Crystal record: DyMn2C2 (Fddd)

The starting structure is that of EuIr2B2 (Fddd), with Eu replaced by Dy, Ir replaced by Mn, and B replaced by C.

VASP relaxed the atoms and the lattice in PBE, with PBE PAW potentials (C, Mn_pv, Dy_3), a 520 eV cutoff, Gaussian smearing of 0.1 eV and 6×6×6 k-points along the computed cell's own vectors. The spins are collinear and spin–orbit coupling is left out, so no moment has an orbital part. An atom's moment is the part within a sphere round it, so the atoms' moments needn't add up to the cell's. In a test, a search of spin orders like the one below ended with antiparallel spins for three in four known antiferromagnets, and with parallel ones for seven in eight ferromagnets.

Computing times, on virtual CPUs of a shared Intel Xeon server
Method | k-points | Work | Runs | Total CPU time
PBE (VASP) | 6×6×6 | 1 cell of 10 atoms, relaxed | 5 | 5.7 h
A total includes any relaxation, mostly from another method's geometry, and further runs for band edges, spin states, other properties or references, whose cells and meshes can differ.

The atoms moved far, or the cell changed much in shape, as it relaxed. So its bonds may not be those of the starting structure. The 4f electrons of Dy are frozen in the core, as in Dy³⁺, so no computed moment includes theirs. By Hund's rules the free ion has 10 μB, from spin and orbit together, and a crystal's field can lower that. The PBE formation energy is against the pure elements, each relaxed by the same method, and has no fitted corrections. In a test on known compounds, such values lay typically 0.05 eV per atom from measured enthalpies, and over 0.18 in one case of ten. It doesn't show whether the crystal is stable against other compounds.

The crystal is orthorhombic, Fddd (No. 70, origin choice 1), with a = 6.191 Å, b = 8.348 Å, c = 8.908 Å. These and the sites are of the conventional cell, and the computed one has 10 atoms.

Element | Site | Position | Spin moment in PBE, without the 4f electrons of Dy (μB)
C | 16f | 0, 0.1914, 0 | −0.02
Mn | 16g | 0, 0, 0.1359 | 0.24
Dy | 8b | 0, 0, 1/2 | −0.02

Net spin moment of the 10-atom cell, without the 4f electrons of Dy: PBE gives 0.87 μB
Formation energy: PBE gives −0.290 eV/atom
Volume: PBE gives 11.51 Å³ per atom

In PBE the state given has parallel spins, and no gap or one of under 0.1 eV. Its spins started with sizes of 4 μB on Mn. The crystal was first relaxed from a start with parallel spins, and two other patterns of signs were then tried at that geometry. The first state is the one given. The nearest other had no atom with a moment of 0.1 μB or more, with a net moment of 0.00 μB for this cell, and lay within 1 meV per atom of Mn of it, above or below. So small a difference leaves the true order open. The relaxation kept the symmetry of the atoms and their starting spins. Any distortions of under 0.02 Å were then averaged out.